Relaxed structures: MgTe

The crystal structure of MgTe was changed from zinc blende to rocksalt, NiAs type or wurtzite. The composition was held, and the atoms and the lattice relaxed within each structure's symmetry.

MgTe (F-43m), relaxed in PBE+D3(BJ) (Quantum ESPRESSO):
{"group": "F-43m", "cell": {"a": 6.411}, "sites": [["Mg", "4a", 0, 0, 0], ["Te", "4d", 0.25, 0.25, 0.75]]}

MgTe (P63mc), relaxed in PBE+D3(BJ) (Quantum ESPRESSO):
{"group": "P6_3mc", "cell": {"a": 4.539, "c": 7.392}, "sites": [["Mg", "2b", "1/3", "2/3", 0.9969], ["Te", "2b", "1/3", "2/3", 0.3731]]}
